Nb2Au4Cd3 (P-3m1)

Nb2Au4Cd3 was built from Zr2Au4Zn3 (C2/m) by replacing Zn by Cd, then replacing Zr by Nb.

How was it computed?
Our DFT code relaxed the cell in r2SCAN, with our DFT code's soft PAW datasets, plane waves to 500 eV, Gaussian smearing of 0.1 eV. A copy was also relaxed with the hybrid HSE06 (our DFT code) and PBEsol (our DFT code).

Computing times, on virtual CPUs of a shared AMD EPYC server
Method | k-points | One run
r2SCAN (our DFT code) | 8×8×4 | 58 s on 1 CPU
PBEsol (our DFT code) | 8×8×4 | 40 s on 1 CPU
LAK (VASP) | 8×8×4 | not given
HSE06 (our DFT code) | 8×8×4 | 2 min on 8 CPUs
HSEsol (our DFT code) | 8×8×4 | 1.8 min on 8 CPUs
PBEsol+DMFT (w2dynamics) | 10×10×4 | not given
One run is the wall time to compute the 9-atom cell from scratch, at fixed geometry with those k-points, plus any analysis of its bands, orbitals and charges, which differs between methods. DMFT's k-points and times are for primitive cells, which can have fewer atoms, and one run covers its bands and all the iterations of its loop.

HSE06 tends to make a metal's bands too wide and its moments too large, so a GGA is often nearer to measurement. The density of states is a broadened average over interpolated bands, and can be 20% or more from the value at the Fermi level itself.

Where are the atoms?
The crystal is trigonal (P-3m1). Its primitive cell in fractional coordinates:
a, b, c = 4.663, 4.663, 8.842 Å; α, β, γ = 90°, 90°, 60°
Cd 0 0 0
Cd 0.3333 0.3333 0.4441
Cd 0.6667 0.6667 0.5559
Nb 0.3333 0.3333 0.7941
Nb 0.6667 0.6667 0.2059
Au 0 0 0.3253
Au 0 0 0.6747
Au 0.3333 0.3333 0.1175
Au 0.6667 0.6667 0.8825

What does the calculation predict?
Property | Method and value
Formation energy (eV/atom) | r2SCAN gives 0.002, HSE06 gives 0.036, PBEsol gives 0.000
Volume per atom (Å³) | r2SCAN gives 18.50, HSE06 gives 18.49, PBEsol gives 18.02
Bulk modulus (GPa) | r2SCAN gives 132, PBEsol gives 143
Density of states at E_F (states/eV per atom) | r2SCAN gives 0.57, HSE06 gives 0.41, PBEsol gives 0.60
Shear modulus (GPa) | r2SCAN gives 31, PBEsol gives 34

It has no band gap in r2SCAN, and the states at the Fermi level are mainly Nb d. It has none in HSE06 or HSEsol either. Dynamical mean-field theory (PBEsol+DMFT in w2dynamics; U = 3 eV and J = 0.48 eV on Nb d) describes the paramagnet at 600 K. Such results depend on U and J. The paramagnet is a Fermi liquid. It has a mass enhancement of 1.2 and no large unscreened d moment.

What is known of its stability?
At 0 K, PBEsol finds no imaginary vibration at the zone centre, though the machine-learned potential PET-MAD-S 1.6 finds it unstable, with imaginary vibration in a supercell of 72 atoms (down to 25i cm⁻¹).